Relaxed structures: InGa2N3

The amount of Ge in InGa2N3 was varied, by putting it in place of one Ga atom (site 4 of 4) in cells of 36 and 12 atoms. In each cell the atoms and the lattice relaxed.

Ge substituting for Ga (site 4 of 4) in InGa2N3 (P3m1), 8.33% Ge, relaxed in PBEsol (VASP):
{"group": "P31m", "cell": {"a": 5.695, "c": 16.308}, "sites": [["Ga", "1a", 0, 0, 0.3299], ["Ga", "2b", "1/3", "2/3", 0.0121], ["Ga", "2b", "1/3", "2/3", 0.329], ["Ga", "3c", 0, 0.3315, 0.1733], ["Ga", "3c", 0, 0.3339, 0.4855], ["Ge", "1a", 0, 0, 0.0134], ["In", "1a", 0, 0, 0.6549], ["In", "2b", "1/3", "2/3", 0.656], ["In", "3c", 0, 0.3335, 0.8405], ["N", "1a", 0, 0, 0.2091], ["N", "1a", 0, 0, 0.5207], ["N", "1a", 0, 0, 0.9004], ["N", "2b", "1/3", "2/3", 0.2073], ["N", "2b", "1/3", "2/3", 0.5215], ["N", "2b", "1/3", "2/3", 0.8961], ["N", "3c", 0, 0.3223, 0.0515], ["N", "3c", 0, 0.3319, 0.7108], ["N", "3c", 0, 0.3339, 0.3644]]}

Ge substituting for Ga (site 4 of 4) in InGa2N3 (P3m1), 25% Ge, spin-polarized, relaxed in PBEsol (VASP):
12
Lattice="3.3121 0 0 -1.6561 -2.8684 0 0 0 -16.2828" pbc="T T T"
N 0 -1.912 -14.647
In 0 0 -13.675
N 0 0 -11.554
In 0 -1.912 -10.669
N 0 -1.912 -8.468
Ga 0 0 -7.904
N 0 0 -5.924
Ga 0 -1.912 -5.373
N 0 -1.912 -3.387
Ga 0 0 -2.84
N 0 0 -0.823
Ge 0 -1.912 -0.219
